Relaxed structures: Mn2B

In Mn2B, every B atom was replaced by C, Al or P. Each began in the structure of Mn2B, and the atoms and the lattice relaxed within its symmetry.

Mn2B (I4/mcm), relaxed in mBEEF (VASP):
{"group": "I4/mcm", "cell": {"a": 4.98, "c": 4.064}, "sites": [["B", "4a", 0, 0, 0.25], ["Mn", "8h", 0.1606, 0.3394, 0]]}

Mn2B (I4/mcm), relaxed in BLYP (SIESTA):
{"group": "I4/mcm", "cell": {"a": 5.117, "c": 4.185}, "sites": [["B", "4a", 0, 0, 0.25], ["Mn", "8h", 0.1595, 0.3405, 0.5]]}

Mn2C (I4/mcm), spin-polarized, relaxed in mBEEF (VASP):
{"group": "I4/mcm", "cell": {"a": 4.891, "c": 4.471}, "sites": [["C", "4a", 0, 0, 0.25], ["Mn", "8h", 0.1776, 0.3224, 0.5]]}

Mn2C (I4/mcm), spin-polarized, relaxed in HSE06 (our DFT code) (doubtful):
{"group": "I4/mcm", "cell": {"a": 5.056, "c": 5.14}, "sites": [["C", "4a", 0, 0, 0.25], ["Mn", "8h", 0.1887, 0.3113, 0.5]]}

Mn2Al (I4/mcm), not the ground state, unstable to distortion according to a learned potential, relaxed in PBEsol (our DFT code) (doubtful):
{"group": "I4/mcm", "cell": {"a": 5.517, "c": 4.763}, "sites": [["Al", "4a", 0, 0, 0.25], ["Mn", "8h", 0.1277, 0.3723, 0.5]]}

Mn2Al (I4/mcm), not the ground state, unstable to distortion according to a learned potential, relaxed in mBEEF (VASP) (doubtful):
{"group": "I4/mcm", "cell": {"a": 5.49, "c": 4.728}, "sites": [["Al", "4a", 0, 0, 0.25], ["Mn", "8h", 0.134, 0.366, 0.5]]}

Mn2Al (I4/mcm), not the ground state, unstable to distortion according to a learned potential, relaxed in HSE06 (our DFT code) (doubtful):
{"group": "I4/mcm", "cell": {"a": 5.522, "c": 4.855}, "sites": [["Al", "4a", 0, 0, 0.25], ["Mn", "8h", 0.117, 0.383, 0.5]]}

Mn2P (I4/mcm), relaxed in PBEsol (our DFT code):
{"group": "I4/mcm", "cell": {"a": 5.14, "c": 4.776}, "sites": [["Mn", "8h", 0.1635, 0.3365, 0.5], ["P", "4a", 0, 0, 0.25]]}

Mn2P (I4/mcm), relaxed in HSE06 (our DFT code):
{"group": "I4/mcm", "cell": {"a": 5.079, "c": 4.82}, "sites": [["Mn", "8h", 0.167, 0.333, 0.5], ["P", "4a", 0, 0, 0.25]]}

Mn2P (I4/mcm), relaxed in BLYP (SIESTA):
{"group": "I4/mcm", "cell": {"a": 5.237, "c": 5.048}, "sites": [["Mn", "8h", 0.1641, 0.3359, 0.5], ["P", "4a", 0, 0, 0.25]]}

Mn2C (I4/mcm), held on the lattice of Mn2B, spin-polarized, relaxed in HSE06 (our DFT code) (doubtful):
{"group": "I4/mcm", "cell": {"a": 4.992, "c": 4.019}, "sites": [["C", "4a", 0, 0, 0.25], ["Mn", "8h", 0.1667, 0.3333, 0]]}
